Relaxed structures: Ru3Co2NiAl6

Films of Ru3Co2NiAl6 with (10-10) faces were cut to different thicknesses. Each has the bulk's composition, and bare surfaces. Indices refer to the conventional cell of the ordered crystal (P-3m1). On the cubic axes of the simpler crystal in which Co and Ni aren't told apart, (10-10) is of the type {211}. The in-plane lattice was held at the bulk's, and all atoms relaxed.

The (10-10) surface of Ru3Co2NiAl6 (P-3m1), 3.6 Å film, spin-polarized, relaxed in PBEsol (Quantum ESPRESSO):
12
Lattice="4.1136 0 0 0 10.0728 0 0 0 15.3758" pbc="T T F"
Al 0 0.932 6.25
Al 0 5.99 6.532
Ru 0 3.484 6.553
Co 0 8.634 6.868
Al 2.057 2.523 7.49
Ru 2.057 0 7.688
Ni 2.057 5.036 7.688
Al 2.057 7.549 7.886
Co 0 1.439 8.507
Al 0 4.082 8.844
Ru 0 6.589 8.823
Al 0 9.141 9.126

The (10-10) surface of Ru3Co2NiAl6 (P-3m1), 7.1 Å film, spin-polarized, relaxed in PBEsol (Quantum ESPRESSO):
24
Lattice="4.1136 0 0 0 10.0728 0 0 0 18.9395" pbc="T T F"
Al 0 5.963 6.485
Al 0 0.937 6.564
Ru 0 3.462 6.595
Co 0 8.514 6.709
Al 2.057 7.527 7.607
Ru 2.057 10.013 7.602
Al 2.057 2.512 7.658
Ni 2.057 5.026 7.677
Co 0 1.701 8.917
Al 0 4.184 8.906
Ru 0 6.715 8.852
Al 0 9.271 8.982
Al 2.057 0.802 9.958
Al 2.057 5.889 10.033
Co 2.057 8.372 10.023
Ru 2.057 3.358 10.088
Ru 0 0.059 11.337
Al 0 2.546 11.333
Ni 0 5.047 11.262
Al 0 7.56 11.282
Co 2.057 1.558 12.231
Ru 2.057 6.611 12.345
Al 2.057 9.136 12.375
Al 2.057 4.11 12.454

The (10-10) surface of Ru3Co2NiAl6 (P-3m1), 10.7 Å film, spin-polarized, relaxed in PBEsol (Quantum ESPRESSO):
36
Lattice="4.1136 0 0 0 10.0728 0 0 0 22.5033" pbc="T T F"
Al 0 5.959 6.496
Al 0 0.921 6.56
Ru 0 3.458 6.575
Co 0 8.492 6.688
Al 2.057 7.541 7.624
Ru 2.057 10.032 7.618
Al 2.057 2.518 7.659
Ni 2.057 5.025 7.675
Co 0 1.697 8.907
Al 0 4.163 8.881
Ru 0 6.691 8.875
Al 0 9.256 8.923
Al 2.057 0.825 10.025
Al 2.057 5.885 10.038
Co 2.057 8.385 10.049
Ru 2.057 3.36 10.097
Al 0 7.581 11.235
Ru 0 0 11.252
Al 0 2.492 11.268
Ni 0 5.036 11.252
Ru 2.057 6.712 12.406
Co 2.057 1.688 12.454
Al 2.057 4.188 12.465
Al 2.057 9.248 12.478
Al 0 0.817 13.58
Ru 0 3.381 13.629
Al 0 5.91 13.622
Co 0 8.376 13.596
Ni 2.057 5.048 14.828
Al 2.057 7.555 14.844
Ru 2.057 0.04 14.885
Al 2.057 2.532 14.879
Co 0 1.581 15.815
Ru 0 6.615 15.928
Al 0 9.152 15.943
Al 0 4.114 16.007
